Relaxed structures: CsBaSrO6I

In CsBaSrO6I, every Cs atom was replaced by Li, Na, K or Rb. Each began in the structure of CsBaSrO6I, and the atoms and the lattice relaxed within its symmetry.

NaBaSrO6I (R3), relaxed in r2SCAN:
{"group": "R3", "cell": {"a": 5.957, "c": 17.446}, "sites": [["Ba", "3a", 0, 0, 0.8002], ["I", "3a", 0, 0, 0.4397], ["Na", "3a", 0, 0, 0.0676], ["O", "9b", 0.0528, 0.7755, 0.3745], ["O", "9b", 0.1223, 0.3697, 0.1668], ["Sr", "3a", 0, 0, 0.2571]]}

KBaSrO6I (R3), relaxed in r2SCAN:
{"group": "R3", "cell": {"a": 6.022, "c": 17.4}, "sites": [["Ba", "3a", 0, 0, 0.1956], ["I", "3a", 0, 0, 0.5579], ["K", "3a", 0, 0, 0.9509], ["O", "9b", 0.0347, 0.4795, 0.1643], ["O", "9b", 0.1537, 0.7735, 0.2904], ["Sr", "3a", 0, 0, 0.743]]}

RbBaSrO6I (R3), held on the lattice of CsBaSrO6I, relaxed in PBEsol:
{"group": "R3", "cell": {"a": 6.105, "c": 17.183}, "sites": [["Ba", "3a", 0, 0, 0.8003], ["I", "3a", 0, 0, 0.4448], ["O", "9b", 0.05, 0.5602, 0.0436], ["O", "9b", 0.1397, 0.37, 0.1721], ["Rb", "3a", 0, 0, 0.0399], ["Sr", "3a", 0, 0, 0.2567]]}

RbBaSrO6I (R3), held on the lattice of CsBaSrO6I, relaxed in r2SCAN:
{"group": "R3", "cell": {"a": 6.138, "c": 17.251}, "sites": [["Ba", "3a", 0, 0, 0.8012], ["I", "3a", 0, 0, 0.4446], ["O", "9b", 0.0514, 0.553, 0.0442], ["O", "9b", 0.1515, 0.3718, 0.1714], ["Rb", "3a", 0, 0, 0.0395], ["Sr", "3a", 0, 0, 0.2565]]}
